Computed properties of RuMoGeSi3 (P4mm)

This crystal was built from WMoGeSi3 (P4mm; itself made from WSi2 by substitution) by replacing W by Ru.

Method
LDA: plane-wave DFT (GPAW), gave the structure
PET-OMat-S: machine-learned potential, relaxed for itself
r2SCAN: meta-GGA DFT (VASP), at the LDA geometry

Computing times, on virtual CPUs of a shared server
Method | k-points | One run
LDA (GPAW) | 12×12×5 | 2.3 min on 2 CPUs
r2SCAN (VASP) | 12×12×5 | not given
PET-OMat-S | n/a | under 1 s on 1 CPU
One run is the wall time to compute the 6-atom cell from scratch, at fixed geometry with those k-points, plus any analysis of its bands, orbitals and charges, which differs between methods.

A machine-learned potential finds that this structure, once disturbed, distorts and gains at least 18 meV per atom. The density of states is a broadened average over interpolated bands, and can be 20% or more from the value at the Fermi level itself.

Structure
data_RuMoGeSi3
_symmetry_space_group_name_H-M 'P4mm'
_symmetry_Int_Tables_number 99
_cell_length_a 3.212
_cell_length_b 3.212
_cell_length_c 7.727
_cell_angle_alpha 90
_cell_angle_beta 90
_cell_angle_gamma 90
loop_
_atom_site_label
_atom_site_fract_x
_atom_site_fract_y
_atom_site_fract_z
Si1 0 0 0.3281
Si2 0.5 0.5 0.162
Si3 0.5 0.5 0.8462
Ge1 0 0 0.6664
Mo1 0.5 0.5 0.4935
Ru1 0 0 0.0037

Properties
Property | LDA | PET-OMat-S | r2SCAN
Formation energy (eV/atom) | −0.348 | −0.257 | n/a
Volume per atom (Å³) | 13.28 | 13.92 | n/a
Bulk modulus (GPa) | n/a | 171 | n/a
Density of states at E_F (states/eV per atom) | 0.46 | n/a | 0.39

It has no band gap in LDA, and the states at the Fermi level are mainly Ru d.

Stability
At 0 K, PET-OMat-S finds it unstable, with imaginary vibration in a supercell of 24 atoms (down to 181i cm⁻¹).